Relaxed structures: RbCdCO3F

In RbCdCO3F, one Rb atom in 6 was replaced by Na, K or Cs. All runs used one cell of 42 atoms, in which the atoms and the lattice relaxed.

RbCdCO3F (P-6c2), relaxed in r2SCAN (VASP):
{"group": "P-6c2", "cell": {"a": 5.221, "c": 9.116}, "sites": [["C", "2d", "1/3", "2/3", 0.25], ["Cd", "2f", "2/3", "1/3", 0.25], ["F", "2e", "2/3", "1/3", 0], ["O", "6k", 0.1237, 0.3938, 0.75], ["Rb", "2a", 0, 0, 0]]}

RbCdCO3F (P-6c2), relaxed in PBEsol (VASP):
{"group": "P-6c2", "cell": {"a": 5.215, "c": 9.103}, "sites": [["C", "2d", "1/3", "2/3", 0.25], ["Cd", "2f", "2/3", "1/3", 0.25], ["F", "2e", "2/3", "1/3", 0], ["O", "6k", 0.1207, 0.3938, 0.75], ["Rb", "2a", 0, 0, 0]]}

Na substituting for Rb in RbCdCO3F (P-6c2), 1 in 6, relaxed in r2SCAN (VASP):
42
Lattice="0.0005 8.9983 0.0003 -7.7846 -4.4996 0.0163 -0.0191 0.0003 9.0108" pbc="T T T"
Na -7.771 -4.065 0.017
F -2.802 7.355 0.015
O -6.128 5.057 1.976
O -1.312 1.169 2.064
O -0.361 7.275 2.129
C -5.244 -3.016 2.174
O -3.451 0.53 2.238
O -6.528 1.228 2.225
C -7.779 1.541 2.207
C -2.566 1.465 2.199
Cd -5.174 3.027 2.209
Cd -0.045 3.026 2.237
O -0.89 5.104 2.242
Cd -2.593 7.449 2.242
O -5.603 -1.781 2.258
O -2.925 2.702 2.302
O -3.997 5.663 2.297
Rb -7.791 -4.491 4.513
F -7.788 -1.562 4.509
F -2.532 -1.443 4.524
Rb -5.184 0.011 4.476
F -5.264 3.058 4.485
Rb -2.609 4.51 4.532
O -4.87 -1.797 6.706
O -3.797 1.166 6.714
O -2.189 2.718 6.748
Cd -7.748 -1.476 6.766
Cd -2.62 -1.473 6.801
O -6.904 0.603 6.763
C -2.55 1.483 6.835
Cd -5.202 2.952 6.766
O -4.34 5.029 6.77
O -1.266 5.727 6.783
C -5.227 5.963 6.809
C -0.015 6.039 6.8
O -6.481 -3.332 6.942
O -7.433 2.773 6.879
O -1.667 0.557 7.034
F -7.797 -1.618 9.016
Rb -5.196 -0.024 9.01
F -4.999 2.861 8.995
Rb -2.617 4.473 9.008

Na substituting for Rb in RbCdCO3F (P-6c2), 1 in 6, relaxed in PBEsol (VASP):
42
Lattice="0.0004 8.9934 0.001 -7.786 -4.497 0.0175 -0.0208 0.001 9.0129" pbc="T T T"
F -2.796 7.36 0.015
O -6.112 5.041 2.007
O -1.313 1.188 2.098
C -5.237 -3.01 2.185
O -3.451 0.521 2.244
O -6.523 1.237 2.228
C -7.783 1.531 2.215
C -2.575 1.471 2.212
Cd -5.181 3.02 2.211
Cd -0.038 3.018 2.244
O -0.88 5.075 2.238
O -0.383 7.26 2.151
Cd -2.594 7.456 2.246
O -5.616 -1.775 2.261
O -2.953 2.706 2.3
O -3.982 5.685 2.296
F -7.793 -1.562 4.515
F -2.534 -1.44 4.525
Rb -5.185 0.01 4.483
F -5.262 3.056 4.486
Rb -7.791 4.497 4.515
Rb -2.612 4.506 4.53
O -4.844 -1.791 6.712
O -3.815 1.187 6.716
Cd -7.76 -1.481 6.77
Cd -2.616 -1.476 6.8
O -6.918 0.575 6.774
C -7.8 1.529 6.813
C -2.56 1.487 6.827
O -2.182 2.721 6.753
Cd -5.202 2.959 6.766
O -4.345 5.017 6.768
O -1.274 5.734 6.784
C -5.222 5.967 6.801
O -6.484 -3.309 6.915
O -7.413 2.761 6.857
O -1.684 0.545 7.005
Na -7.801 -4.053 9.026
F -7.802 -1.64 9.022
Rb -5.193 -0.02 9.013
F -5.002 2.865 8.997
Rb -2.625 4.478 9.012

K substituting for Rb in RbCdCO3F (P-6c2), 1 in 6, relaxed in r2SCAN (VASP):
{"group": "P321", "cell": {"a": 9.016, "c": 9.085}, "sites": [["C", "6g", 0.0012, 0.6684, 0.2476], ["Cd", "6g", 0.0015, 0.3337, 0.7507], ["F", "3e", 0, 0.3311, 0], ["F", "3f", 0, 0.3301, 0.5], ["K", "1a", 0, 0, 0], ["O", "6g", 0.0463, 0.8282, 0.7566], ["O", "6g", 0.1124, 0.6197, 0.7501], ["O", "6g", 0.162, 0.7158, 0.2498], ["Rb", "1b", 0, 0, 0.5], ["Rb", "2d", "1/3", "2/3", 0.0001], ["Rb", "2d", "1/3", "2/3", 0.4996]]}

K substituting for Rb in RbCdCO3F (P-6c2), 1 in 6, relaxed in PBEsol (VASP):
{"group": "P321", "cell": {"a": 9.009, "c": 9.075}, "sites": [["C", "6g", 0.001, 0.6681, 0.2479], ["Cd", "6g", 0.0012, 0.3336, 0.7506], ["F", "3e", 0, 0.3315, 0], ["F", "3f", 0, 0.3302, 0.5], ["K", "1a", 0, 0, 0], ["O", "6g", 0.0487, 0.8291, 0.7558], ["O", "6g", 0.1114, 0.6174, 0.75], ["O", "6g", 0.1628, 0.7176, 0.2498], ["Rb", "1b", 0, 0, 0.5], ["Rb", "2d", "1/3", "2/3", 0.0001], ["Rb", "2d", "1/3", "2/3", 0.4996]]}

Cs substituting for Rb in RbCdCO3F (P-6c2), 1 in 6, relaxed in r2SCAN (VASP):
{"group": "P321", "cell": {"a": 9.084, "c": 9.158}, "sites": [["C", "6g", 0.002, 0.6668, 0.7467], ["Cd", "6g", 0.0017, 0.3355, 0.251], ["Cs", "1a", 0, 0, 0], ["F", "3e", 0, 0.3394, 0], ["F", "3f", 0, 0.3392, 0.5], ["O", "6g", 0.0529, 0.8272, 0.7408], ["O", "6g", 0.1118, 0.6162, 0.7498], ["O", "6g", 0.1588, 0.7157, 0.2502], ["Rb", "1b", 0, 0, 0.5], ["Rb", "2d", "1/3", "2/3", 0.5003], ["Rb", "2d", "1/3", "2/3", 0]]}

Cs substituting for Rb in RbCdCO3F (P-6c2), 1 in 6, relaxed in PBEsol (VASP):
{"group": "P321", "cell": {"a": 9.067, "c": 9.143}, "sites": [["C", "6g", 0.0016, 0.6667, 0.747], ["Cd", "6g", 0.0014, 0.3351, 0.2509], ["Cs", "1a", 0, 0, 0], ["F", "3e", 0, 0.3387, 0], ["F", "3f", 0, 0.3389, 0.5], ["O", "6g", 0.0541, 0.8282, 0.7418], ["O", "6g", 0.1109, 0.6145, 0.7498], ["O", "6g", 0.1601, 0.7176, 0.2504], ["Rb", "1b", 0, 0, 0.5], ["Rb", "2d", "1/3", "2/3", 0], ["Rb", "2d", "1/3", "2/3", 0.5004]]}
